Tetragonal ZrNbGa2Sb2 from first principles

This crystal was modelled from ZrNbGe2Sb2 (P4mm) by replacing Ge by Ga.

We optimised the atoms and lattice with plane-wave r2SCAN, keeping the symmetry. For comparison we relaxed it with the hybrid HSE06, PBEsol and the machine-learned potential PET-OMat-S.

Computing times, on virtual CPUs of a shared AMD EPYC server
Method | k-points | One run
r2SCAN | 11×11×5 | 71 s on 1 CPU
PBEsol | 11×11×5 | 43 s on 1 CPU
r2SCAN+SOC | 11×11×5 | 1.7 min on 2 CPUs
HSE06 | 9×9×4 | 73 s on 6 CPUs
PET-OMat-S | n/a | under 1 s on 1 CPU
PBEsol+DMFT (w2dynamics) | 10×10×4 | not given
One run is the wall time to compute the 6-atom cell from scratch, at fixed geometry with those k-points, plus any analysis of its bands, orbitals and charges, which differs between methods. DMFT's k-points and times are for primitive cells, which can have fewer atoms, and one run covers its bands and all the iterations of its loop.

HSE06 tends to make a metal's bands too wide and its moments too large, so a GGA is often nearer to measurement. The density of states is a broadened average over interpolated bands, and can be 20% or more from the value at the Fermi level itself.

The crystal is tetragonal (P4mm). Its primitive cell in POSCAR format:
ZrNbGa2Sb2
1.0
-3.7935 0 0
0 -3.7935 0
0 0 8.5389
Ga Zr Nb Sb
2 1 1 2
Direct
0.5 0 0.2578
0 0.5 0.2578
0 0 0.9889
0.5 0.5 0.5046
0 0 0.6189
0.5 0.5 0.8607

Formation energy (eV/atom): r2SCAN gives −0.395, HSE06 gives −0.427, PBEsol gives −0.404, PET-OMat-S gives −0.342
Volume per atom (Å³): r2SCAN gives 20.48, HSE06 gives 20.25, PBEsol gives 19.89, PET-OMat-S gives 20.72
Bulk modulus (GPa): HSE06 gives 109, PBEsol gives 112, PET-OMat-S gives 94
Density of states at E_F (states/eV per atom): r2SCAN gives 0.58, HSE06 gives 0.46, PBEsol gives 0.60
Shear modulus (GPa): HSE06 gives 62, PBEsol gives 62, PET-OMat-S gives 46
Debye temperature from elasticity (K): HSE06 gives 343, PBEsol gives 342, PET-OMat-S gives 298
Highest phonon at Γ (cm⁻¹): r2SCAN gives 211, HSE06 gives 218, PBEsol gives 217, PET-OMat-S gives 207

It has no band gap in r2SCAN. It has none in HSE06 either. Dynamical mean-field theory (PBEsol+DMFT in w2dynamics; U = 3 eV and J = 0.48 eV on Nb d; a static U of 2 eV on Sb p) describes the paramagnet at 600 K. Such results depend on U and J, and some true Mott insulators stay metals. The paramagnet is a Fermi liquid. It has a mass enhancement of 1.0 and no large unscreened d moment.

At 0 K, r2SCAN finds no imaginary vibration at the zone centre.